Relaxed structures: Mg3CdZn2O6

The amount of N in Mg3CdZn2O6 was varied, by putting it in place of one O atom (site 2 of 6) in cells of 48 and 12 atoms. In each cell the atoms and the lattice relaxed.

N substituting for O (site 2 of 6) in Mg3CdZn2O6 (P3m1), 4.17% N, spin-polarized, relaxed in PBEsol:
{"group": "P3m1", "cell": {"a": 6.09, "c": 15.057}, "sites": [["Cd", "1b", "1/3", "2/3", 0.3327], ["Cd", "3d", 0.3331, 0.1665, 0.3326], ["Mg", "1a", 0, 0, 0.1553], ["Mg", "1a", 0, 0, 0.6722], ["Mg", "1b", "1/3", "2/3", 0.8335], ["Mg", "3d", 0.0002, 0.5001, 0.6719], ["Mg", "3d", 0.3346, 0.1673, 0.8324], ["Mg", "3d", 0.5002, 0.0004, 0.1555], ["N", "1a", 0, 0, 0.919], ["O", "1a", 0, 0, 0.4324], ["O", "1b", "1/3", "2/3", 0.0726], ["O", "1b", "1/3", "2/3", 0.594], ["O", "1c", "2/3", "1/3", 0.2339], ["O", "1c", "2/3", "1/3", 0.7523], ["O", "3d", 0.0002, 0.5001, 0.4327], ["O", "3d", 0.1669, 0.3339, 0.7524], ["O", "3d", 0.1672, 0.3344, 0.2321], ["O", "3d", 0.3332, 0.1666, 0.594], ["O", "3d", 0.3372, 0.1686, 0.0787], ["O", "3d", 0.5005, 0.001, 0.9116], ["Zn", "1c", "2/3", "1/3", 0.5114], ["Zn", "1c", "2/3", "1/3", 0.995], ["Zn", "3d", 0.1637, 0.3275, 0.9931], ["Zn", "3d", 0.1667, 0.3334, 0.5115]]}

N substituting for O (site 2 of 6) in Mg3CdZn2O6 (P3m1), 16.7% N, spin-polarized, relaxed in PBEsol:
12
Lattice="3.0337 0 0 -1.5169 2.6273 0 0 0 15.2493" pbc="T T T"
O 0 1.752 1.239
Mg 1.517 0.876 2.396
O 0 0 3.578
Cd 0 1.752 5.073
O 1.517 0.876 6.6
Zn 0 0 7.773
O 0 1.752 9.039
Mg 1.517 0.876 10.195
O 0 0 11.428
Mg 0 1.752 12.619
N 1.517 0.876 14.016
Zn 0 0 15.163
